Relaxed structures: HfZrO4

Films of HfZrO4 with (010) faces were cut to different thicknesses. Each has the bulk's composition, and bare surfaces. Indices refer to the conventional cell of the ordered crystal (Pc). The in-plane lattice was held at the bulk's, and all atoms relaxed.

HfZrO4 (Pc), relaxed in r2SCAN (VASP):
{"group": "Pc", "cell": {"a": 5.043, "b": 5.253, "c": 5.069, "beta": 90.43}, "sites": [["Hf", "2a", 0.731, 0.2174, 0.2404], ["O", "2a", 0.068, 0.3821, 0.3765], ["O", "2a", 0.4654, 0.0191, 0.4911], ["O", "2a", 0.5411, 0.4817, 0.9898], ["O", "2a", 0.93, 0.1141, 0.8868], ["Zr", "2a", 0.2645, 0.2806, 0.7413]]}

The (010) surface of HfZrO4 (Pc), 5.2 Å film, relaxed in r2SCAN (VASP):
12
Lattice="5.0687 -0.0026 0 -0.0353 5.0433 0 0 0 18.0619" pbc="T T F"
O 2.367 2.521 6.781
O 4.72 5.04 6.781
Zr 1.027 1.26 7.604
Hf 3.544 3.781 7.789
O 4.943 2.567 8.567
O 2.144 4.994 8.567
O 2.409 2.569 9.495
O 4.678 4.993 9.495
Hf 1.009 3.782 10.273
Zr 3.561 1.259 10.458
O 4.901 2.52 11.281
O 2.186 5.041 11.281

The (010) surface of HfZrO4 (Pc), 10.5 Å film, relaxed in r2SCAN (VASP):
24
Lattice="5.0687 -0.0026 0 -0.0353 5.0433 0 0 0 23.2921" pbc="T T F"
O 4.696 0.016 6.578
O 2.426 2.502 6.578
Zr 1.027 1.26 7.316
Hf 3.544 3.781 7.644
O 0.006 2.627 8.327
O 2.012 4.937 8.328
O 2.566 2.613 9.342
O 4.521 4.948 9.342
Hf 1.009 3.782 9.946
Zr 3.561 1.259 10.502
O 1.952 0.099 11.114
O 0.102 2.422 11.114
O 4.486 0.097 12.178
O 2.636 2.421 12.178
Zr 1.027 1.26 12.79
Hf 3.544 3.781 13.346
O 0.032 2.615 13.95
O 1.987 4.95 13.95
O 2.541 2.626 14.965
O 4.547 4.936 14.964
Hf 1.009 3.782 15.648
Zr 3.561 1.259 15.976
O 2.162 0.017 16.714
O 4.96 2.501 16.714

The (010) surface of HfZrO4 (Pc), 15.7 Å film, relaxed in r2SCAN (VASP):
36
Lattice="5.0687 -0.0026 0 -0.0353 5.0433 0 0 0 28.5222" pbc="T T F"
O 2.477 2.51 6.616
O 4.838 0.001 6.771
Zr 1.173 1.298 7.513
Hf 3.631 3.752 7.727
O 2.105 4.866 8.422
O 4.978 2.453 8.61
O 2.429 2.459 9.22
O 4.567 4.818 9.49
Hf 1.126 3.726 10.13
Zr 3.658 1.308 10.413
O 1.941 0.287 11.047
O 4.937 2.681 11.382
O 2.394 2.697 11.813
O 4.455 0.29 12.187
Zr 1.135 1.336 12.789
Hf 3.641 3.72 13.1
O 1.93 4.761 13.701
O 4.926 2.398 14.072
O 2.391 2.399 14.45
O 4.464 4.76 14.821
Hf 1.106 3.721 15.422
Zr 3.669 1.335 15.734
O 1.921 0.291 16.336
O 4.928 2.696 16.709
O 2.403 2.682 17.14
O 4.475 0.286 17.475
Zr 1.123 1.309 18.109
Hf 3.66 3.725 18.392
O 2.032 4.82 19.033
O 4.963 2.458 19.303
O 2.444 2.454 19.912
O 4.639 4.865 20.1
Hf 1.097 3.753 20.795
Zr 3.707 1.297 21.009
O 2.304 0.002 21.752
O 5.012 2.509 21.906
